Computed properties of PbCdSe2 (Pmmn)

PbCdSe2 was modelled from PbZnSe2 (Pmn21; itself made from InS by substitution) by replacing Zn by Cd.

VASP relaxed the cell in rev-vdW-DF2, with PBE PAW potentials (Se, Cd, Pb_d), a 450 eV cutoff, Gaussian smearing of 0.02 eV. That geometry also served for the hybrid HSE06 (VASP). A copy was also relaxed with r2SCAN+rVV10 (VASP) and the hybrid sX-LDA (VASP).

Computing times, on virtual CPUs of a shared Intel Xeon server
Method | k-points | One run
rev-vdW-DF2 (VASP) | 6×2×6 | 3.3 min on 1 CPU
r2SCAN+rVV10 (VASP) | 6×2×6 | 3.8 min on 6 CPUs
HSE06 (VASP) | 3×1×3 | 2.9 min on 2 CPUs
sX-LDA (VASP) | 5×2×5 | 21 min on 16 CPUs
One run is the wall time to compute the 8-atom cell from scratch, at fixed geometry with those k-points, plus any analysis of its bands, orbitals and charges, which differs between methods. Semilocal runs correct the energies, forces and stresses of sX-LDA (VASP) for a coarse k-mesh, and a single run's time leaves them out.

Spin-orbit coupling is left out of the properties listed below, though the crystal holds Pb. sX-LDA is the LDA with full exact exchange under Thomas-Fermi (exponential) screening. This is VASP's form of it, with one range for all crystals, so its errors needn't be those of other published forms. sX-LDA typically makes a semiconductor's gap 0.5 eV too narrow.

Property | Method and value
Band gap (eV) | rev-vdW-DF2 gives 0.29, HSE06 gives 0.87, r2SCAN+rVV10 gives 0.49, sX-LDA gives 0.57
Formation energy (eV/atom) | rev-vdW-DF2 gives −0.438, r2SCAN+rVV10 gives −0.556
Volume per atom (Å³) | rev-vdW-DF2 gives 29.32, r2SCAN+rVV10 gives 29.29, sX-LDA gives 28.42
Bulk modulus (GPa) | rev-vdW-DF2 gives 26, r2SCAN+rVV10 gives 27
Harmonic-mean electron mass (m_e) | r2SCAN+rVV10 gives 0.277
Shear modulus (GPa) | rev-vdW-DF2 gives 12, r2SCAN+rVV10 gives 13

At 0 K, rev-vdW-DF2 finds no imaginary vibration at the zone centre, though r2SCAN+rVV10 finds a vibration that is very soft or unstable.

The crystal is orthorhombic (Pmmn). Its primitive cell in extended XYZ format, in Å:
8
Lattice="4.3681 0 0 0 12.0543 0 0 0 4.4542" pbc="T T T"
Cd 0 5.967 0.557
Cd 2.184 6.087 2.784
Se 0 1.4 0.557
Se 0 4.401 2.784
Se 2.184 10.654 2.784
Se 2.184 7.654 0.557
Pb 0 10.625 0.557
Pb 2.184 1.43 2.784

Pb has 5 Se at 2.83 to 3.12 Å.